Relaxed structures: SrRuO3

Hydrostatic pressure was applied to SrRuO3. The atoms and the lattice relaxed at each pressure.

SrRuO3 (Cmcm), at 5 GPa, relaxed in PBEsol (VASP):
{"group": "Cmcm", "cell": {"a": 3.188, "b": 9.845, "c": 7.357}, "sites": [["O", "4c", 0, 0.057, 0.25], ["O", "8f", 0, 0.379, 0.0467], ["Ru", "4a", 0, 0, 0], ["Sr", "4c", 0, 0.2494, 0.75]]}

SrRuO3 (Cmcm), at 10 GPa, relaxed in PBEsol (VASP):
{"group": "Cmcm", "cell": {"a": 3.167, "b": 9.71, "c": 7.324}, "sites": [["O", "4c", 0, 0.0566, 0.25], ["O", "8f", 0, 0.3777, 0.0468], ["Ru", "4a", 0, 0, 0], ["Sr", "4c", 0, 0.2492, 0.75]]}

SrRuO3 (Cmcm), at 20 GPa, relaxed in PBEsol (VASP):
{"group": "Cmcm", "cell": {"a": 3.133, "b": 9.464, "c": 7.272}, "sites": [["O", "4c", 0, 0.0552, 0.25], ["O", "8f", 0, 0.3751, 0.0467], ["Ru", "4a", 0, 0, 0], ["Sr", "4c", 0, 0.2491, 0.75]]}
